Relaxed structures: Pd13Sn2

Films of Pd13Sn2 were cut with (001), (010) or (100) faces. Each has the bulk's composition, and bare surfaces. Indices refer to the conventional cell of the ordered crystal (P-1). On the cubic axes of the simpler crystal in which Pd and Sn aren't told apart, (001) is of the type {731}, (010) is of the type {311} and (100) is of the type {331}. The in-plane lattice was held at the bulk's, and all atoms relaxed.

The (001) surface of Pd13Sn2 (P-1), 15.4 Å film, relaxed in r2SCAN:
30
Lattice="4.8196 -0.0022 0 -0.8526 6.2097 0 0 0 27.8355" pbc="T T F"
Pd 3.941 2.439 6.611
Pd 0.02 5.043 7.023
Pd 1.538 1.461 7.485
Sn 2.356 4.089 7.935
Pd 3.947 0.437 8.443
Pd -0.028 3.108 9.066
Pd 0.713 5.756 9.557
Pd 2.362 2.155 10.04
Pd 3.139 4.766 10.543
Pd -0.068 1.192 11.072
Pd 0.73 3.824 11.605
Sn 2.364 0.231 12.104
Pd 3.132 2.859 12.618
Pd 3.921 5.469 13.153
Pd 0.718 1.915 13.646
Pd 1.507 4.522 14.189
Pd 3.123 0.965 14.683
Pd 3.913 3.575 15.218
Sn -0.139 6.205 15.732
Pd 1.495 2.613 16.23
Pd 2.293 5.245 16.764
Pd 3.906 1.668 17.292
Pd -0.137 4.282 17.795
Pd 1.512 0.681 18.278
Pd 2.253 3.329 18.77
Pd 3.097 5.997 19.393
Sn -0.132 2.347 19.9
Pd 0.687 4.976 20.35
Pd 2.205 1.394 20.813
Pd 3.103 3.996 21.225

The (001) surface of Pd13Sn2 (P-1), 15.4 Å film, relaxed in PBEsol:
30
Lattice="4.7838 0.0002 0 -0.8432 6.1642 0 0 0 27.8355" pbc="T T F"
Pd 3.927 2.401 6.674
Pd -0.021 5.004 7.081
Pd 1.531 1.431 7.544
Sn 2.322 4.06 7.957
Pd 3.918 0.445 8.508
Pd -0.029 3.078 9.106
Pd 0.708 5.707 9.59
Pd 2.344 2.14 10.073
Pd 3.119 4.728 10.567
Pd -0.066 1.183 11.095
Pd 0.725 3.789 11.619
Sn 2.347 0.229 12.121
Pd 3.111 2.846 12.627
Pd 3.896 5.428 13.159
Pd 0.711 1.909 13.648
Pd 1.501 4.482 14.188
Pd 3.1 0.963 14.677
Pd 3.885 3.545 15.208
Sn -0.135 6.162 15.715
Pd 1.486 2.602 16.217
Pd 2.278 5.208 16.741
Pd 3.876 1.663 17.268
Pd -0.132 4.251 17.763
Pd 1.504 0.684 18.245
Pd 2.24 3.313 18.73
Pd 3.078 5.946 19.327
Sn -0.11 2.331 19.879
Pd 0.68 4.96 20.292
Pd 2.233 1.387 20.754
Pd 3.068 3.991 21.162

The (010) surface of Pd13Sn2 (P-1), 11.9 Å film, relaxed in r2SCAN:
30
Lattice="8.3698 0.0048 0 -1.3489 4.6269 0 0 0 23.7043" pbc="T T F"
Pd 0.054 1.706 6.583
Sn 2.8 1.744 6.594
Pd 5.537 1.715 6.6
Pd 4.176 3.829 7.639
Pd 6.975 3.808 7.61
Pd 1.393 3.861 7.606
Pd 1.362 1.271 8.893
Pd 4.156 1.262 8.899
Pd 6.968 1.262 8.873
Pd -0.028 3.383 10.038
Pd 5.568 3.372 10.016
Pd 2.763 3.382 10.051
Pd 5.543 0.838 11.258
Sn -0.06 0.885 11.289
Pd 2.732 0.857 11.255
Pd 1.329 2.989 12.45
Sn 4.121 2.961 12.416
Pd 6.887 3.013 12.446
Pd 1.298 0.464 13.653
Pd 4.088 0.464 13.666
Pd 6.862 0.479 13.688
Pd -0.095 2.584 14.805
Pd 2.699 2.575 14.811
Pd 5.463 2.589 14.831
Pd 5.456 0.043 16.095
Pd 8.254 0.023 16.065
Pd 1.319 4.613 16.098
Sn 1.261 2.103 17.111
Pd 4.007 2.14 17.122
Pd 6.894 2.136 17.104

The (010) surface of Pd13Sn2 (P-1), 11.9 Å film, relaxed in PBEsol:
30
Lattice="8.3107 -0.0001 0 -1.3421 4.5917 0 0 0 23.7043" pbc="T T F"
Pd 0.023 1.709 6.636
Sn 2.773 1.727 6.609
Pd 5.505 1.715 6.656
Pd 1.38 3.828 7.646
Pd 6.92 3.791 7.649
Pd 4.141 3.807 7.681
Pd 1.352 1.264 8.911
Pd 4.121 1.253 8.924
Pd 6.911 1.251 8.903
Pd 5.525 3.339 10.027
Pd -0.028 3.358 10.046
Pd 2.737 3.353 10.059
Pd 2.712 0.846 11.257
Pd 5.497 0.829 11.262
Sn -0.062 0.876 11.291
Sn 4.092 2.938 12.414
Pd 1.318 2.968 12.447
Pd 6.843 2.985 12.442
Pd 1.293 0.461 13.645
Pd 4.057 0.456 13.658
Pd 6.815 0.475 13.678
Pd -0.091 2.561 14.78
Pd 2.678 2.551 14.793
Pd 5.429 2.563 14.801
Pd 8.199 0.007 16.024
Pd 5.421 0.023 16.055
Pd 1.308 4.577 16.058
Pd 6.835 2.1 17.048
Sn 1.257 2.087 17.096
Pd 4.007 2.105 17.068

The (100) surface of Pd13Sn2 (P-1), 9.0 Å film, relaxed in r2SCAN:
30
Lattice="6.2679 0.0041 0 -1.8025 8.1734 0 0 0 21.0773" pbc="T T F"
Pd 4.921 2.523 6.581
Pd 4.368 5.248 6.596
Pd 3.765 7.975 6.629
Pd 3.072 0.656 7.324
Pd 1.877 6.119 7.345
Sn 2.545 3.425 7.43
Pd 0.681 1.563 8.206
Pd 0.075 4.241 8.212
Pd -0.534 6.982 8.234
Pd 4.428 2.368 9.222
Pd 3.844 5.13 9.237
Sn 3.169 7.829 9.168
Pd 2.514 0.506 10.069
Pd 1.904 3.231 10.104
Pd 1.288 5.927 10.079
Pd 0.059 1.357 10.973
Pd -0.551 4.083 11.009
Pd -1.128 6.835 10.998
Pd 2.584 7.636 11.84
Pd 3.803 2.225 11.855
Sn 3.26 4.937 11.909
Pd 0.694 5.78 12.844
Pd 1.888 0.348 12.865
Pd 1.282 3.025 12.871
Sn 5.686 1.168 13.647
Pd 4.551 6.647 13.733
Pd 5.159 3.937 13.753
Pd 2.664 4.791 14.448
Pd 3.31 2.07 14.496
Pd 2.061 7.518 14.481

The (100) surface of Pd13Sn2 (P-1), 9.0 Å film, relaxed in PBEsol:
30
Lattice="6.2216 0 0 -1.7945 8.1146 0 0 0 21.0773" pbc="T T F"
Pd 4.909 2.492 6.619
Pd 4.353 5.21 6.624
Pd 3.742 7.906 6.657
Pd 3.065 0.643 7.355
Sn 2.523 3.389 7.422
Pd 1.871 6.067 7.37
Pd 0.677 1.539 8.231
Pd 0.069 4.206 8.238
Pd -0.522 6.926 8.247
Pd 4.396 2.35 9.237
Pd 3.819 5.082 9.243
Sn 3.152 7.765 9.191
Pd 2.489 0.502 10.071
Pd 1.886 3.201 10.097
Pd 1.271 5.88 10.08
Pd 0.059 1.352 10.981
Pd -0.544 4.051 11.006
Pd -1.12 6.788 10.997
Pd 3.772 2.204 11.84
Pd 2.553 7.586 11.835
Sn 3.22 4.904 11.886
Pd 1.877 0.348 12.839
Pd 1.269 3.015 12.846
Pd 0.673 5.743 12.83
Sn 5.645 1.165 13.655
Pd 5.102 3.911 13.722
Pd 4.502 6.602 13.707
Pd 2.631 4.763 14.421
Pd 3.258 2.061 14.458
Pd 2.02 7.458 14.453
